Relaxed structures: Co4PdNi

In Co4PdNi, every Pd atom was replaced by Ru, Ag or Pt. Each began in the structure of Co4PdNi, and the atoms and the lattice relaxed within its symmetry.

Co4PdNi (P-6m2), spin-polarized, relaxed in MS-B86bl (VASP):
{"group": "P-6m2", "cell": {"a": 2.546, "c": 12.265}, "sites": [["Co", "2g", 0, 0, 0.18], ["Co", "2h", "1/3", "2/3", 0.3366], ["Ni", "1b", 0, 0, 0.5], ["Pd", "1c", "1/3", "2/3", 0]]}

Co4PdNi (P-6m2), spin-polarized, relaxed in HSEsol (our DFT code):
{"group": "P-6m2", "cell": {"a": 2.632, "c": 12.031}, "sites": [["Co", "2g", 0, 0, 0.1794], ["Co", "2h", "1/3", "2/3", 0.3363], ["Ni", "1b", 0, 0, 0.5], ["Pd", "1c", "1/3", "2/3", 0]]}

Co4PdNi (P-6m2), spin-polarized, relaxed in HSE06 (our DFT code):
{"group": "P-6m2", "cell": {"a": 2.705, "c": 12.117}, "sites": [["Co", "2g", 0, 0, 0.1778], ["Co", "2h", "1/3", "2/3", 0.3363], ["Ni", "1b", 0, 0, 0.5], ["Pd", "1c", "1/3", "2/3", 0]]}

Co4RuNi (P-6m2), spin-polarized, relaxed in MS-B86bl (VASP):
{"group": "P-6m2", "cell": {"a": 2.538, "c": 12.085}, "sites": [["Co", "2g", 0, 0, 0.1745], ["Co", "2h", "1/3", "2/3", 0.334], ["Ni", "1b", 0, 0, 0.5], ["Ru", "1c", "1/3", "2/3", 0]]}

Co4AgNi (P-6m2), spin-polarized, relaxed in PBEsol (our DFT code):
{"group": "P-6m2", "cell": {"a": 2.546, "c": 12.362}, "sites": [["Ag", "1c", "1/3", "2/3", 0], ["Co", "2g", 0, 0, 0.1883], ["Co", "2h", "1/3", "2/3", 0.3404], ["Ni", "1b", 0, 0, 0.5]]}

Co4AgNi (P-6m2), spin-polarized, relaxed in MS-B86bl (VASP):
{"group": "P-6m2", "cell": {"a": 2.558, "c": 12.493}, "sites": [["Ag", "1c", "1/3", "2/3", 0], ["Co", "2g", 0, 0, 0.1874], ["Co", "2h", "1/3", "2/3", 0.3401], ["Ni", "1b", 0, 0, 0.5]]}

Co4AgNi (P-6m2), spin-polarized, relaxed in HSEsol (our DFT code):
{"group": "P-6m2", "cell": {"a": 2.653, "c": 12.326}, "sites": [["Ag", "1c", "1/3", "2/3", 0], ["Co", "2g", 0, 0, 0.1892], ["Co", "2h", "1/3", "2/3", 0.3406], ["Ni", "1b", 0, 0, 0.5]]}

Co4AgNi (P-6m2), spin-polarized, relaxed in HSE06 (our DFT code):
{"group": "P-6m2", "cell": {"a": 2.718, "c": 12.446}, "sites": [["Ag", "1c", "1/3", "2/3", 0], ["Co", "2g", 0, 0, 0.1895], ["Co", "2h", "1/3", "2/3", 0.341], ["Ni", "1b", 0, 0, 0.5]]}

Co4PtNi (P-6m2), spin-polarized, relaxed in PBEsol (our DFT code):
{"group": "P-6m2", "cell": {"a": 2.562, "c": 12.096}, "sites": [["Co", "2g", 0, 0, 0.1818], ["Co", "2h", "1/3", "2/3", 0.3379], ["Ni", "1b", 0, 0, 0.5], ["Pt", "1c", "1/3", "2/3", 0]]}

Co4PtNi (P-6m2), spin-polarized, relaxed in MS-B86bl (VASP):
{"group": "P-6m2", "cell": {"a": 2.567, "c": 12.238}, "sites": [["Co", "2g", 0, 0, 0.1806], ["Co", "2h", "1/3", "2/3", 0.337], ["Ni", "1b", 0, 0, 0.5], ["Pt", "1c", "1/3", "2/3", 0]]}

Co4PtNi (P-6m2), spin-polarized, relaxed in HSEsol (our DFT code):
{"group": "P-6m2", "cell": {"a": 2.637, "c": 12.126}, "sites": [["Co", "2g", 0, 0, 0.1808], ["Co", "2h", "1/3", "2/3", 0.3371], ["Ni", "1b", 0, 0, 0.5], ["Pt", "1c", "1/3", "2/3", 0]]}

Co4PtNi (P-6m2), spin-polarized, relaxed in HSE06 (our DFT code):
{"group": "P-6m2", "cell": {"a": 2.708, "c": 12.166}, "sites": [["Co", "2g", 0, 0, 0.1786], ["Co", "2h", "1/3", "2/3", 0.3366], ["Ni", "1b", 0, 0, 0.5], ["Pt", "1c", "1/3", "2/3", 0]]}
